Relaxed structures: Mo3VSe4Te4

One point defect at a time was put into Mo3VSe4Te4: Mo vacancy (site 1 of 3); Te vacancy (site 3 of 4). The perfect cell has 36 atoms. Its lattice was held, and the atoms relaxed.

Mo3VSe4Te4 (P3m1), spin-polarized, relaxed in rVV10:
{"group": "P3m1", "cell": {"a": 3.486, "c": 27.085}, "sites": [["Mo", "1a", 0, 0, 0.8722], ["Mo", "1c", "2/3", "1/3", 0.1234], ["Mo", "1c", "2/3", "1/3", 0.621], ["Se", "1a", 0, 0, 0.0634], ["Se", "1a", 0, 0, 0.5609], ["Se", "1c", "2/3", "1/3", 0.3139], ["Se", "1c", "2/3", "1/3", 0.8122], ["Te", "1a", 0, 0, 0.1929], ["Te", "1a", 0, 0, 0.6905], ["Te", "1c", "2/3", "1/3", 0.4383], ["Te", "1c", "2/3", "1/3", 0.9418], ["V", "1a", 0, 0, 0.3696]]}

A neutral Mo vacancy (site 1 of 3) in Mo3VSe4Te4 (P3m1), 36-atom cell, spin-polarized, relaxed in r2SCAN+rVV10:
{"group": "P31m", "cell": {"a": 5.946, "c": 27.064}, "sites": [["Mo", "1a", 0, 0, 0.3774], ["Mo", "2b", "1/3", "2/3", 0.3774], ["Mo", "2b", "1/3", "2/3", 0.8853], ["Mo", "3c", 0, 0.6658, 0.1258], ["Se", "1a", 0, 0, 0.1848], ["Se", "1a", 0, 0, 0.6852], ["Se", "2b", "1/3", "2/3", 0.185], ["Se", "2b", "1/3", "2/3", 0.6848], ["Se", "3c", 0, 0.6651, 0.9383], ["Se", "3c", 0, 0.6667, 0.4365], ["Te", "1a", 0, 0, 0.0578], ["Te", "1a", 0, 0, 0.5618], ["Te", "2b", "1/3", "2/3", 0.0573], ["Te", "2b", "1/3", "2/3", 0.5617], ["Te", "3c", 0, 0.6599, 0.812], ["Te", "3c", 0, 0.6667, 0.309], ["V", "3c", 0, 0.6667, 0.6294]]}

A neutral Mo vacancy (site 1 of 3) in Mo3VSe4Te4 (P3m1), 36-atom cell, spin-polarized, relaxed in rVV10:
{"group": "P31m", "cell": {"a": 6.038, "c": 27.085}, "sites": [["Mo", "1a", 0, 0, 0.378], ["Mo", "2b", "1/3", "2/3", 0.378], ["Mo", "2b", "1/3", "2/3", 0.8841], ["Mo", "3c", 0, 0.6656, 0.1261], ["Se", "1a", 0, 0, 0.186], ["Se", "1a", 0, 0, 0.6862], ["Se", "2b", "1/3", "2/3", 0.1862], ["Se", "2b", "1/3", "2/3", 0.6858], ["Se", "3c", 0, 0.6667, 0.438], ["Se", "3c", 0, 0.667, 0.9378], ["Te", "1a", 0, 0, 0.0569], ["Te", "1a", 0, 0, 0.5615], ["Te", "2b", "1/3", "2/3", 0.0564], ["Te", "2b", "1/3", "2/3", 0.5614], ["Te", "3c", 0, 0.6622, 0.8098], ["Te", "3c", 0, 0.6667, 0.3084], ["V", "3c", 0, 0.6667, 0.6302]]}

A neutral Te vacancy (site 3 of 4) in Mo3VSe4Te4 (P3m1), 36-atom cell, spin-polarized, relaxed in r2SCAN+rVV10:
{"group": "P31m", "cell": {"a": 5.946, "c": 27.064}, "sites": [["Mo", "1a", 0, 0, 0.1286], ["Mo", "2b", "1/3", "2/3", 0.1288], ["Mo", "3c", 0, 0.3333, 0.8777], ["Mo", "3c", 0, 0.3352, 0.3777], ["Se", "1a", 0, 0, 0.4344], ["Se", "1a", 0, 0, 0.9368], ["Se", "2b", "1/3", "2/3", 0.4371], ["Se", "2b", "1/3", "2/3", 0.9368], ["Se", "3c", 0, 0.3329, 0.1877], ["Se", "3c", 0, 0.3334, 0.6851], ["Te", "1a", 0, 0, 0.8093], ["Te", "2b", "1/3", "2/3", 0.3087], ["Te", "2b", "1/3", "2/3", 0.8093], ["Te", "3c", 0, 0.333, 0.562], ["Te", "3c", 0, 0.3334, 0.0603], ["V", "1a", 0, 0, 0.6297], ["V", "2b", "1/3", "2/3", 0.6296]]}

A neutral Te vacancy (site 3 of 4) in Mo3VSe4Te4 (P3m1), 36-atom cell, spin-polarized, relaxed in rVV10:
{"group": "P31m", "cell": {"a": 6.038, "c": 27.085}, "sites": [["Mo", "1a", 0, 0, 0.1289], ["Mo", "2b", "1/3", "2/3", 0.1289], ["Mo", "3c", 0, 0.3333, 0.8769], ["Mo", "3c", 0, 0.3374, 0.3782], ["Se", "1a", 0, 0, 0.4353], ["Se", "1a", 0, 0, 0.937], ["Se", "2b", "1/3", "2/3", 0.4387], ["Se", "2b", "1/3", "2/3", 0.937], ["Se", "3c", 0, 0.3329, 0.1889], ["Se", "3c", 0, 0.3335, 0.6859], ["Te", "1a", 0, 0, 0.8074], ["Te", "2b", "1/3", "2/3", 0.3078], ["Te", "2b", "1/3", "2/3", 0.8074], ["Te", "3c", 0, 0.3328, 0.5615], ["Te", "3c", 0, 0.3334, 0.0593], ["V", "1a", 0, 0, 0.6302], ["V", "2b", "1/3", "2/3", 0.63]]}
